Trigonal KNiV3O9 from first principles

The starting structure is that of KNiP3O9 (R3), with P replaced by V.

Method
VASP relaxed the atoms and the lattice in PBE+U, with PBE PAW potentials (O, K_sv, V_pv, Ni_pv), a 520 eV cutoff, Gaussian smearing of 0.05 eV, U = 3.25 eV on V d, U = 6.2 eV on Ni d and 4×4×4 k-points along the computed cell's own vectors. r2SCAN was run once at that geometry, with no U, from the same starting spins. The spins are collinear and spin–orbit coupling is left out, so no moment has an orbital part. An atom's moment is the part within a sphere round it, so the atoms' moments needn't add up to the cell's. In a test, such moments on V to Ni lay typically 0.2 to 0.4 μB from measured ordered moments. In a test, a search of spin orders like the one below ended with antiparallel spins for three in four known antiferromagnets, and with parallel ones for seven in eight ferromagnets.

Computing times, on virtual CPUs of a shared server
Method | k-points | Work | Runs | Total CPU time
PBE+U (VASP) | 4×4×4 | 1 cell of 14 atoms, relaxed | 12 | 7.5 h
r2SCAN (VASP) | 4×4×4 | 1 cell of 14 atoms, fixed geometry | 1 | 20 min
A total includes any relaxation, mostly from another method's geometry, and further runs for band edges, spin states, other properties or references, whose cells and meshes can differ.

The PBE+U formation energy is against the pure elements, each relaxed by the same method but with no U on V or Ni. It includes the fitted corrections of Wang et al. (2021) that the Materials Project uses: −0.687 eV for each O, −1.700 eV for each V and −2.541 eV for each Ni. In a test on known compounds, such values lay typically 0.05 eV per atom from measured enthalpies, and over 0.18 in one case of ten. It doesn't show whether the crystal is stable against other compounds.

Results
Net spin moment of the 14-atom cell: PBE+U gives 2.00 μB, r2SCAN gives 1.99 μB
Formation energy: PBE+U gives −2.223 eV/atom
Volume: PBE+U gives 18.32 Å³ per atom

In PBE+U the state given has parallel spins, and a gap at the computed k-points. Its spins started with sizes of 3 μB on V and 1 μB on Ni. The crystal was first relaxed from a start with parallel spins, and two other patterns of signs were then tried at that geometry. The first state is the one given. The nearest other had antiparallel spins that cancel, and lay within 1 meV per atom of Ni of it, above or below. So small a difference leaves the true order open. The relaxation kept the symmetry of the atoms and their starting spins. Any distortions of under 0.02 Å were then averaged out.

Structure
The crystal is trigonal, R3 (No. 146, hexagonal axes), with a = 10.416 Å, c = 8.190 Å. These and the sites are of the conventional cell, and the computed one has 14 atoms.

Element | Site | Position | Spin moment in PBE+U (μB) | Spin moment in r2SCAN (μB)
O | 9b | 0.4842, 0.2179, 0.1963 | 0.00 | 0.02
O | 9b | 0.0428, 0.6340, 0.2487 | 0.00 | 0.00
O | 9b | 0.1831, 0.1040, 0.1649 | 0.00 | 0.02
K | 3a | 0, 0, 0.4499 | 0.00 | 0.00
V | 9b | 0.3521, 0.2526, 0.1311 | 0.06 | 0.07
Ni | 3a | 0, 0, 0.0127 | 1.79 | 1.66